Relaxed structures: BaCu2Si

In BaCu2Si, a fraction x of the Si atoms was replaced by Ge. Every composition used one cell of 12 atoms with 3 of these sites, and the atoms and the lattice relaxed.

BaCu2Si (C2/m), relaxed in r2SCAN:
{"group": "C2/m", "cell": {"a": 7.208, "b": 4.161, "c": 6.152, "beta": 113.04}, "sites": [["Ba", "2a", 0, 0, 0], ["Cu", "4i", 0.1861, 0, 0.5583], ["Si", "2d", 0, 0.5, 0.5]]}

BaCu2Si (C2/m), relaxed in PBEsol:
{"group": "C2/m", "cell": {"a": 7.152, "b": 4.129, "c": 6.07, "beta": 113.19}, "sites": [["Ba", "2a", 0, 0, 0], ["Cu", "4i", 0.1872, 0, 0.5616], ["Si", "2d", 0, 0.5, 0.5]]}

BaCu2Si (C2/m), relaxed in HSE06:
{"group": "C2/m", "cell": {"a": 7.297, "b": 4.213, "c": 6.14, "beta": 113.29}, "sites": [["Ba", "2a", 0, 0, 0], ["Cu", "4i", 0.1859, 0, 0.558], ["Si", "2d", 0, 0.5, 0.5]]}

BaCu2Si (C2/m), relaxed in HISS:
{"group": "C2/m", "cell": {"a": 7.289, "b": 4.209, "c": 6.128, "beta": 113.32}, "sites": [["Ba", "2a", 0, 0, 0], ["Cu", "4i", 0.1853, 0, 0.556], ["Si", "2d", 0, 0.5, 0.5]]}

Ba3Cu6Si2Ge (C2/m), relaxed in PBEsol:
{"group": "C2/m", "cell": {"a": 7.202, "b": 12.47, "c": 6.072, "beta": 113.35}, "sites": [["Ba", "2b", 0, 0.5, 0], ["Ba", "4g", 0, 0.1668, 0], ["Cu", "4i", 0.1839, 0.5, 0.563], ["Cu", "8j", 0.1894, 0.1685, 0.5629], ["Ge", "2c", 0, 0, 0.5], ["Si", "4h", 0, 0.3333, 0.5]]}

Ba3Cu6Si2Ge (C2/m), relaxed in HSE06:
{"group": "C2/m", "cell": {"a": 7.345, "b": 12.728, "c": 6.146, "beta": 113.46}, "sites": [["Ba", "2b", 0, 0.5, 0], ["Ba", "4g", 0, 0.1668, 0], ["Cu", "4i", 0.1828, 0.5, 0.5592], ["Cu", "8j", 0.1881, 0.1685, 0.5591], ["Ge", "2c", 0, 0, 0.5], ["Si", "4h", 0, 0.3333, 0.5]]}

Ba3Cu6Si2Ge (C2/m), relaxed in HISS:
{"group": "C2/m", "cell": {"a": 7.335, "b": 12.711, "c": 6.132, "beta": 113.48}, "sites": [["Ba", "2b", 0, 0.5, 0], ["Ba", "4g", 0, 0.1668, 0], ["Cu", "4i", 0.1823, 0.5, 0.5572], ["Cu", "8j", 0.1874, 0.1684, 0.5571], ["Ge", "2c", 0, 0, 0.5], ["Si", "4h", 0, 0.3333, 0.5]]}

Ba3Cu6SiGe2 (C2/m), relaxed in PBEsol:
{"group": "C2/m", "cell": {"a": 7.25, "b": 12.554, "c": 6.072, "beta": 113.52}, "sites": [["Ba", "2a", 0, 0, 0], ["Ba", "4g", 0, 0.3333, 0], ["Cu", "4i", 0.1923, 0, 0.564], ["Cu", "8j", 0.1859, 0.3355, 0.5641], ["Ge", "4h", 0, 0.1667, 0.5], ["Si", "2d", 0, 0.5, 0.5]]}

Ba3Cu6SiGe2 (C2/m), relaxed in HSE06:
{"group": "C2/m", "cell": {"a": 7.397, "b": 12.808, "c": 6.148, "beta": 113.62}, "sites": [["Ba", "2a", 0, 0, 0], ["Ba", "4g", 0, 0.3333, 0], ["Cu", "4i", 0.191, 0, 0.5605], ["Cu", "8j", 0.1847, 0.3354, 0.5605], ["Ge", "4h", 0, 0.1666, 0.5], ["Si", "2d", 0, 0.5, 0.5]]}

BaCu2Ge (C2/m), relaxed in r2SCAN:
{"group": "C2/m", "cell": {"a": 7.358, "b": 4.247, "c": 6.15, "beta": 113.52}, "sites": [["Ba", "2a", 0, 0, 0], ["Cu", "4i", 0.1873, 0, 0.5621], ["Ge", "2d", 0, 0.5, 0.5]]}

BaCu2Ge (C2/m), relaxed in PBEsol:
{"group": "C2/m", "cell": {"a": 7.298, "b": 4.212, "c": 6.072, "beta": 113.67}, "sites": [["Ba", "2a", 0, 0, 0], ["Cu", "4i", 0.1883, 0, 0.565], ["Ge", "2d", 0, 0.5, 0.5]]}

BaCu2Ge (C2/m), relaxed in HSE06:
{"group": "C2/m", "cell": {"a": 7.446, "b": 4.298, "c": 6.151, "beta": 113.77}, "sites": [["Ba", "2a", 0, 0, 0], ["Cu", "4i", 0.1871, 0, 0.5616], ["Ge", "2d", 0, 0.5, 0.5]]}

BaCu2Ge (C2/m), relaxed in HISS:
{"group": "C2/m", "cell": {"a": 7.433, "b": 4.291, "c": 6.134, "beta": 113.8}, "sites": [["Ba", "2a", 0, 0, 0], ["Cu", "4i", 0.1865, 0, 0.5595], ["Ge", "2d", 0, 0.5, 0.5]]}
